Relaxed structures: CrRh5

In CrRh5, every Rh atom was replaced by Co, Cu, Ru or Ag. Each began in the structure of CrRh5, and the atoms and the lattice relaxed within its symmetry.

CrRh5 (Cmmm), spin-polarized, relaxed in PBEsol:
{"group": "Cmmm", "cell": {"a": 3.749, "b": 11.216, "c": 3.762}, "sites": [["Cr", "2a", 0, 0, 0], ["Rh", "2c", 0, 0.5, 0.5], ["Rh", "4i", 0, 0.339, 0], ["Rh", "4j", 0, 0.1641, 0.5]]}

CrCo5 (Cmmm), spin-polarized, relaxed in r2SCAN (doubtful):
{"group": "Cmmm", "cell": {"a": 3.544, "b": 10.627, "c": 3.55}, "sites": [["Co", "2c", 0, 0.5, 0.5], ["Co", "4i", 0, 0.3276, 0], ["Co", "4j", 0, 0.1703, 0.5], ["Cr", "2a", 0, 0, 0]]}

CrRu5 (Cmmm), relaxed in r2SCAN:
{"group": "Cmmm", "cell": {"a": 3.755, "b": 11.286, "c": 3.754}, "sites": [["Cr", "2a", 0, 0, 0], ["Ru", "2c", 0, 0.5, 0.5], ["Ru", "4i", 0, 0.3343, 0], ["Ru", "4j", 0, 0.1643, 0.5]]}

CrAg5 (Cmmm), spin-polarized, relaxed in r2SCAN:
{"group": "Cmmm", "cell": {"a": 4.097, "b": 12.313, "c": 4.09}, "sites": [["Ag", "2c", 0, 0.5, 0.5], ["Ag", "4i", 0, 0.3342, 0], ["Ag", "4j", 0, 0.1658, 0.5], ["Cr", "2a", 0, 0, 0]]}

CrCu5 (Cmmm), held on the lattice of CrRh5, spin-polarized, relaxed in PBEsol:
{"group": "Cmmm", "cell": {"a": 3.749, "b": 11.216, "c": 3.761}, "sites": [["Cr", "2a", 0, 0, 0], ["Cu", "2c", 0, 0.5, 0.5], ["Cu", "4i", 0, 0.3309, 0], ["Cu", "4j", 0, 0.1691, 0.5]]}

CrCu5 (Cmmm), held on the lattice of CrRh5, spin-polarized, relaxed in r2SCAN:
{"group": "Cmmm", "cell": {"a": 3.784, "b": 11.393, "c": 3.789}, "sites": [["Cr", "2a", 0, 0, 0], ["Cu", "2c", 0, 0.5, 0.5], ["Cu", "4i", 0, 0.329, 0], ["Cu", "4j", 0, 0.1706, 0.5]]}
